Relaxed structures: Au5Cu4Al

One point defect at a time was put into Au5Cu4Al: Cu vacancy (next to 8 Au and 6 Cu); Au-on-Cu antisite (next to 1 Al, 8 Au and 5 Cu). The perfect cell has 40 atoms. Its lattice was held, and the atoms relaxed.

Au5Cu4Al (P4/mmm), relaxed in r2SCAN:
{"group": "P4/mmm", "cell": {"a": 3.214, "c": 14.321}, "sites": [["Al", "1b", 0, 0, 0.5], ["Au", "1c", 0.5, 0.5, 0], ["Au", "2h", 0.5, 0.5, 0.1977], ["Au", "2h", 0.5, 0.5, 0.3984], ["Cu", "2g", 0, 0, 0.0988], ["Cu", "2g", 0, 0, 0.2961]]}

Au5Cu4Al (P4/mmm), relaxed in PBEsol:
{"group": "P4/mmm", "cell": {"a": 3.193, "c": 14.221}, "sites": [["Al", "1b", 0, 0, 0.5], ["Au", "1c", 0.5, 0.5, 0], ["Au", "2h", 0.5, 0.5, 0.1975], ["Au", "2h", 0.5, 0.5, 0.398], ["Cu", "2g", 0, 0, 0.0986], ["Cu", "2g", 0, 0, 0.2956]]}

A neutral Cu vacancy (next to 8 Au and 6 Cu) in Au5Cu4Al (P4/mmm), 40-atom cell, relaxed in r2SCAN:
{"group": "I4mm", "cell": {"a": 6.427, "c": 28.642}, "sites": [["Al", "2a", 0, 0, 0.2475], ["Al", "2a", 0, 0, 0.7525], ["Al", "4b", 0, 0.5, 0.2496], ["Au", "8c", 0.2402, 0.2402, 0.0979], ["Au", "8c", 0.2432, 0.2432, 0.6985], ["Au", "8c", 0.2438, 0.2438, 0.0009], ["Au", "8c", 0.2458, 0.2458, 0.3008], ["Au", "8c", 0.2499, 0.2499, 0.4018], ["Cu", "2a", 0, 0, 0.1514], ["Cu", "2a", 0, 0, 0.3538], ["Cu", "2a", 0, 0, 0.4525], ["Cu", "2a", 0, 0, 0.5497], ["Cu", "2a", 0, 0, 0.6433], ["Cu", "2a", 0, 0, 0.851], ["Cu", "2a", 0, 0, 0.9497], ["Cu", "4b", 0, 0.5, 0.0494], ["Cu", "4b", 0, 0.5, 0.147], ["Cu", "4b", 0, 0.5, 0.3523], ["Cu", "4b", 0, 0.5, 0.4515]]}

A neutral Cu vacancy (next to 8 Au and 6 Cu) in Au5Cu4Al (P4/mmm), 40-atom cell, relaxed in PBEsol:
{"group": "I4mm", "cell": {"a": 6.387, "c": 28.442}, "sites": [["Al", "2a", 0, 0, 0.2469], ["Al", "2a", 0, 0, 0.7532], ["Al", "4b", 0, 0.5, 0.2496], ["Au", "8c", 0.2389, 0.2389, 0.0978], ["Au", "8c", 0.2415, 0.2415, 0.6983], ["Au", "8c", 0.2435, 0.2435, 0.0009], ["Au", "8c", 0.2447, 0.2447, 0.301], ["Au", "8c", 0.2499, 0.2499, 0.9019], ["Cu", "2a", 0, 0, 0.1519], ["Cu", "2a", 0, 0, 0.3544], ["Cu", "2a", 0, 0, 0.4528], ["Cu", "2a", 0, 0, 0.5496], ["Cu", "2a", 0, 0, 0.6422], ["Cu", "2a", 0, 0, 0.851], ["Cu", "2a", 0, 0, 0.9498], ["Cu", "4b", 0, 0.5, 0.0493], ["Cu", "4b", 0, 0.5, 0.1468], ["Cu", "4b", 0, 0.5, 0.3525], ["Cu", "4b", 0, 0.5, 0.4515]]}

A neutral Au-on-Cu antisite (next to 1 Al, 8 Au and 5 Cu) in Au5Cu4Al (P4/mmm), 40-atom cell, relaxed in r2SCAN:
{"group": "I4mm", "cell": {"a": 6.427, "c": 28.642}, "sites": [["Al", "2a", 0, 0, 0.2462], ["Al", "2a", 0, 0, 0.7574], ["Al", "4b", 0, 0.5, 0.2507], ["Au", "2a", 0, 0, 0.153], ["Au", "8c", 0.2311, 0.2311, 0.7008], ["Au", "8c", 0.2396, 0.2396, 0.3015], ["Au", "8c", 0.2456, 0.2456, 0.901], ["Au", "8c", 0.2469, 0.2469, 0.5973], ["Au", "8c", 0.2495, 0.2495, 0.4991], ["Cu", "2a", 0, 0, 0.0485], ["Cu", "2a", 0, 0, 0.3563], ["Cu", "2a", 0, 0, 0.4495], ["Cu", "2a", 0, 0, 0.5476], ["Cu", "2a", 0, 0, 0.6438], ["Cu", "2a", 0, 0, 0.849], ["Cu", "2a", 0, 0, 0.9514], ["Cu", "4b", 0, 0.5, 0.0485], ["Cu", "4b", 0, 0.5, 0.1481], ["Cu", "4b", 0, 0.5, 0.3521], ["Cu", "4b", 0, 0.5, 0.4501]]}

A neutral Au-on-Cu antisite (next to 1 Al, 8 Au and 5 Cu) in Au5Cu4Al (P4/mmm), 40-atom cell, relaxed in PBEsol:
{"group": "I4mm", "cell": {"a": 6.387, "c": 28.442}, "sites": [["Al", "2a", 0, 0, 0.246], ["Al", "2a", 0, 0, 0.7576], ["Al", "4b", 0, 0.5, 0.2507], ["Au", "2a", 0, 0, 0.1527], ["Au", "8c", 0.2311, 0.2311, 0.7005], ["Au", "8c", 0.2393, 0.2393, 0.3016], ["Au", "8c", 0.2453, 0.2453, 0.9011], ["Au", "8c", 0.2473, 0.2473, 0.5973], ["Au", "8c", 0.2492, 0.2492, 0.4991], ["Cu", "2a", 0, 0, 0.0483], ["Cu", "2a", 0, 0, 0.3566], ["Cu", "2a", 0, 0, 0.4494], ["Cu", "2a", 0, 0, 0.5477], ["Cu", "2a", 0, 0, 0.6435], ["Cu", "2a", 0, 0, 0.8492], ["Cu", "2a", 0, 0, 0.9516], ["Cu", "4b", 0, 0.5, 0.0484], ["Cu", "4b", 0, 0.5, 0.1479], ["Cu", "4b", 0, 0.5, 0.3523], ["Cu", "4b", 0, 0.5, 0.4502]]}
